Trigonal AgGaSeTe from first principles

This crystal was modelled from InGaSeTe (P3m1; itself made from InSe by substitution) by replacing In by Ag.

Method
We optimised the atoms and lattice with plane-wave PBE+D3(BJ) in VASP, keeping the symmetry.

Computing times, on virtual CPUs of a shared server
Method | k-points | One run
PBE+D3(BJ) (VASP) | 10×10×2 | 3.5 min on 2 CPUs
One run is the wall time to compute the 8-atom cell from scratch, at fixed geometry with those k-points, plus any analysis of its bands, orbitals and charges, which differs between methods.

An atom moved by 0.9 Å as the cell relaxed, so its bonds may not be those that it was built with. The cell's proportions changed by 47% as it relaxed. A machine-learned potential finds that this structure, once disturbed, distorts and gains at least 62 meV per atom. The density of states is a broadened average over interpolated bands, and can be 20% or more from the value at the Fermi level itself.

Structure
The crystal is trigonal (P3m1). Its primitive cell in extended XYZ format, in Å:
8
Lattice="2.2554 -3.9064 0 -4.5107 0 0 0 0 -12.6544" pbc="T T T"
Ga -2.255 -1.302 -8.491
Ga 0 -2.604 -1.709
Se -2.255 -1.302 -4.179
Se -2.255 -1.302 -1.699
Ag 0 -2.604 -4.519
Ag -2.255 -1.302 -11.076
Te 0 -2.604 -11.621
Te 0 -2.604 -7.322

Properties
Formation energy (eV/atom): PBE+D3(BJ) gives 0.007
Volume per atom (Å³): PBE+D3(BJ) gives 27.87
Density of states at E_F (states/eV per atom): PBE+D3(BJ) gives 0.43

It has no band gap in PBE+D3(BJ).